Relaxed structures: In2B3As2Sb3

In In2B3As2Sb3, every As atom was replaced by N or P. Each began in the structure of In2B3As2Sb3, and the atoms and the lattice relaxed within its symmetry.

In2B3As2Sb3 (Imm2), relaxed in AM05 (VASP):
{"group": "Imm2", "cell": {"a": 3.798, "b": 3.896, "c": 29.315}, "sites": [["As", "2a", 0, 0, 0.0447], ["As", "2a", 0, 0, 0.6632], ["B", "2b", 0, 0.5, 0.0089], ["B", "2b", 0, 0.5, 0.2008], ["B", "2b", 0, 0.5, 0.7882], ["In", "2b", 0, 0.5, 0.3999], ["In", "2b", 0, 0.5, 0.6046], ["Sb", "2a", 0, 0, 0.2439], ["Sb", "2a", 0, 0, 0.4653], ["Sb", "2a", 0, 0, 0.8305]]}

In2B3As2Sb3 (Imm2), relaxed in SCAN+rVV10 (VASP):
{"group": "Imm2", "cell": {"a": 3.815, "b": 3.907, "c": 29.147}, "sites": [["As", "2b", 0, 0.5, 0.0449], ["As", "2b", 0, 0.5, 0.6625], ["B", "2a", 0, 0, 0.0085], ["B", "2a", 0, 0, 0.2007], ["B", "2a", 0, 0, 0.7888], ["In", "2a", 0, 0, 0.3999], ["In", "2a", 0, 0, 0.6044], ["Sb", "2b", 0, 0.5, 0.2441], ["Sb", "2b", 0, 0.5, 0.4645], ["Sb", "2b", 0, 0.5, 0.8317]]}

In2B3As2Sb3 (Imm2), relaxed in LDA (SIESTA):
{"group": "Imm2", "cell": {"a": 3.816, "b": 3.888, "c": 29.047}, "sites": [["As", "2a", 0, 0, 0.045], ["As", "2a", 0, 0, 0.663], ["B", "2b", 0, 0.5, 0.0081], ["B", "2b", 0, 0.5, 0.201], ["B", "2b", 0, 0.5, 0.7887], ["In", "2b", 0, 0.5, 0.3994], ["In", "2b", 0, 0.5, 0.6045], ["Sb", "2a", 0, 0, 0.2442], ["Sb", "2a", 0, 0, 0.4645], ["Sb", "2a", 0, 0, 0.8314]]}

In2B3N2Sb3 (Imm2), unstable to distortion according to a learned potential, relaxed in PBEsol (our DFT code):
{"group": "Imm2", "cell": {"a": 3.213, "b": 3.22, "c": 33.435}, "sites": [["B", "2b", 0, 0.5, 0.0469], ["B", "2b", 0, 0.5, 0.1754], ["B", "2b", 0, 0.5, 0.764], ["In", "2b", 0, 0.5, 0.4034], ["In", "2b", 0, 0.5, 0.6109], ["N", "2a", 0, 0, 0.0679], ["N", "2a", 0, 0, 0.6543], ["Sb", "2a", 0, 0, 0.222], ["Sb", "2a", 0, 0, 0.4961], ["Sb", "2a", 0, 0, 0.8091]]}

In2B3N2Sb3 (Imm2), unstable to distortion according to a learned potential, relaxed in HSE06 (our DFT code):
{"group": "Imm2", "cell": {"a": 3.259, "b": 3.289, "c": 33.135}, "sites": [["B", "2b", 0, 0.5, 0.2378], ["B", "2b", 0, 0.5, 0.8243], ["B", "2b", 0, 0.5, 0.9535], ["In", "2b", 0, 0.5, 0.3892], ["In", "2b", 0, 0.5, 0.5954], ["N", "2a", 0, 0, 0.4301], ["N", "2a", 0, 0, 0.8468], ["Sb", "2a", 0, 0, 0.0009], ["Sb", "2a", 0, 0, 0.2791], ["Sb", "2a", 0, 0, 0.6929]]}

In2B3N2Sb3 (Imm2), unstable to distortion according to a learned potential, relaxed in LDA (SIESTA):
{"group": "Imm2", "cell": {"a": 3.213, "b": 3.237, "c": 33.034}, "sites": [["B", "2b", 0, 0.5, 0.2359], ["B", "2b", 0, 0.5, 0.8247], ["B", "2b", 0, 0.5, 0.9539], ["In", "2b", 0, 0.5, 0.3896], ["In", "2b", 0, 0.5, 0.5962], ["N", "2a", 0, 0, 0.4322], ["N", "2a", 0, 0, 0.8459], ["Sb", "2a", 0, 0, 0.0037], ["Sb", "2a", 0, 0, 0.2779], ["Sb", "2a", 0, 0, 0.6899]]}

In2B3P2Sb3 (Imm2), unstable to distortion according to a learned potential, relaxed in PBEsol (our DFT code):
{"group": "Imm2", "cell": {"a": 3.498, "b": 3.513, "c": 33.996}, "sites": [["B", "2b", 0, 0.5, 0.2265], ["B", "2b", 0, 0.5, 0.808], ["B", "2b", 0, 0.5, 0.9719], ["In", "2b", 0, 0.5, 0.3906], ["In", "2b", 0, 0.5, 0.6055], ["P", "2a", 0, 0, 0.4436], ["P", "2a", 0, 0, 0.837], ["Sb", "2a", 0, 0, 0.0156], ["Sb", "2a", 0, 0, 0.2654], ["Sb", "2a", 0, 0, 0.6859]]}

In2B3P2Sb3 (Imm2), unstable to distortion according to a learned potential, relaxed in AM05 (VASP):
{"group": "Imm2", "cell": {"a": 3.504, "b": 3.521, "c": 34.194}, "sites": [["B", "2b", 0, 0.5, 0.227], ["B", "2b", 0, 0.5, 0.8082], ["B", "2b", 0, 0.5, 0.9708], ["In", "2b", 0, 0.5, 0.3901], ["In", "2b", 0, 0.5, 0.6077], ["P", "2a", 0, 0, 0.4427], ["P", "2a", 0, 0, 0.8369], ["Sb", "2a", 0, 0, 0.0143], ["Sb", "2a", 0, 0, 0.2658], ["Sb", "2a", 0, 0, 0.6866]]}

In2B3P2Sb3 (Imm2), unstable to distortion according to a learned potential, relaxed in SCAN+rVV10 (VASP):
{"group": "Imm2", "cell": {"a": 3.505, "b": 3.528, "c": 34.891}, "sites": [["B", "2a", 0, 0, 0.2287], ["B", "2a", 0, 0, 0.8086], ["B", "2a", 0, 0, 0.9673], ["In", "2a", 0, 0, 0.3883], ["In", "2a", 0, 0, 0.6142], ["P", "2b", 0, 0.5, 0.4392], ["P", "2b", 0, 0.5, 0.837], ["Sb", "2b", 0, 0.5, 0.0105], ["Sb", "2b", 0, 0.5, 0.2671], ["Sb", "2b", 0, 0.5, 0.6891]]}

In2B3P2Sb3 (Imm2), unstable to distortion according to a learned potential, relaxed in HSE06 (our DFT code):
{"group": "Imm2", "cell": {"a": 3.521, "b": 3.536, "c": 35.134}, "sites": [["B", "2a", 0, 0, 0.23], ["B", "2a", 0, 0, 0.8081], ["B", "2a", 0, 0, 0.9662], ["In", "2a", 0, 0, 0.3875], ["In", "2a", 0, 0, 0.6158], ["P", "2b", 0, 0.5, 0.4381], ["P", "2b", 0, 0.5, 0.8366], ["Sb", "2b", 0, 0.5, 0.0084], ["Sb", "2b", 0, 0.5, 0.2678], ["Sb", "2b", 0, 0.5, 0.6913]]}

In2B3P2Sb3 (Imm2), unstable to distortion according to a learned potential, relaxed in LDA (SIESTA):
{"group": "Imm2", "cell": {"a": 3.506, "b": 3.516, "c": 33.667}, "sites": [["B", "2b", 0, 0.5, 0.2259], ["B", "2b", 0, 0.5, 0.8081], ["B", "2b", 0, 0.5, 0.9726], ["In", "2b", 0, 0.5, 0.3909], ["In", "2b", 0, 0.5, 0.6044], ["P", "2a", 0, 0, 0.4437], ["P", "2a", 0, 0, 0.8375], ["Sb", "2a", 0, 0, 0.0165], ["Sb", "2a", 0, 0, 0.2654], ["Sb", "2a", 0, 0, 0.685]]}

In2B3P2Sb3 (Imm2), held on the lattice of In2B3As2Sb3, relaxed in r2SCAN (our DFT code):
{"group": "Imm2", "cell": {"a": 3.854, "b": 3.908, "c": 29.244}, "sites": [["B", "2a", 0, 0, 0.0131], ["B", "2a", 0, 0, 0.1968], ["B", "2a", 0, 0, 0.7866], ["In", "2a", 0, 0, 0.4011], ["In", "2a", 0, 0, 0.6043], ["P", "2b", 0, 0.5, 0.0473], ["P", "2b", 0, 0.5, 0.6608], ["Sb", "2b", 0, 0.5, 0.2413], ["Sb", "2b", 0, 0.5, 0.4681], ["Sb", "2b", 0, 0.5, 0.8307]]}

In2B3P2Sb3 (Imm2), held on the lattice of In2B3As2Sb3, relaxed in PBEsol (our DFT code):
{"group": "Imm2", "cell": {"a": 3.788, "b": 3.877, "c": 29.373}, "sites": [["B", "2a", 0, 0, 0.0147], ["B", "2a", 0, 0, 0.1962], ["B", "2a", 0, 0, 0.7856], ["In", "2a", 0, 0, 0.4007], ["In", "2a", 0, 0, 0.6047], ["P", "2b", 0, 0.5, 0.0473], ["P", "2b", 0, 0.5, 0.6612], ["Sb", "2b", 0, 0.5, 0.2406], ["Sb", "2b", 0, 0.5, 0.4699], ["Sb", "2b", 0, 0.5, 0.829]]}

In2B3P2Sb3 (Imm2), held on the lattice of In2B3As2Sb3, relaxed in HSE06 (our DFT code):
{"group": "Imm2", "cell": {"a": 3.866, "b": 3.872, "c": 29.101}, "sites": [["B", "2a", 0, 0, 0.2129], ["B", "2a", 0, 0, 0.8023], ["B", "2a", 0, 0, 0.9887], ["In", "2a", 0, 0, 0.3954], ["In", "2a", 0, 0, 0.6005], ["P", "2b", 0, 0.5, 0.4524], ["P", "2b", 0, 0.5, 0.8384], ["Sb", "2b", 0, 0.5, 0.033], ["Sb", "2b", 0, 0.5, 0.2576], ["Sb", "2b", 0, 0.5, 0.6687]]}

In2B3P2Sb3 (Imm2), held on the lattice of In2B3As2Sb3, relaxed in LDA (SIESTA):
{"group": "Imm2", "cell": {"a": 3.817, "b": 3.888, "c": 29.039}, "sites": [["B", "2b", 0, 0.5, 0.0141], ["B", "2b", 0, 0.5, 0.196], ["B", "2b", 0, 0.5, 0.7863], ["In", "2b", 0, 0.5, 0.4014], ["In", "2b", 0, 0.5, 0.6044], ["P", "2a", 0, 0, 0.0473], ["P", "2a", 0, 0, 0.6607], ["Sb", "2a", 0, 0, 0.2407], ["Sb", "2a", 0, 0, 0.4689], ["Sb", "2a", 0, 0, 0.8303]]}
